Relaxed structures: Mo2S3Te

In Mo2S3Te, every Mo atom was replaced by W or Re. Each began in the structure of Mo2S3Te, and the atoms and the lattice relaxed within its symmetry.

Re2S3Te (P3m1), spin-polarized, unstable to distortion according to a learned potential, relaxed in PBE+D3(BJ) (VASP):
{"group": "P3m1", "cell": {"a": 3.227, "c": 12.398}, "sites": [["Re", "1b", "1/3", "2/3", 0.7426], ["Re", "1c", "2/3", "1/3", 0.2739], ["S", "1b", "1/3", "2/3", 0.3901], ["S", "1c", "2/3", "1/3", 0.6225], ["S", "1c", "2/3", "1/3", 0.8647], ["Te", "1b", "1/3", "2/3", 0.1062]]}
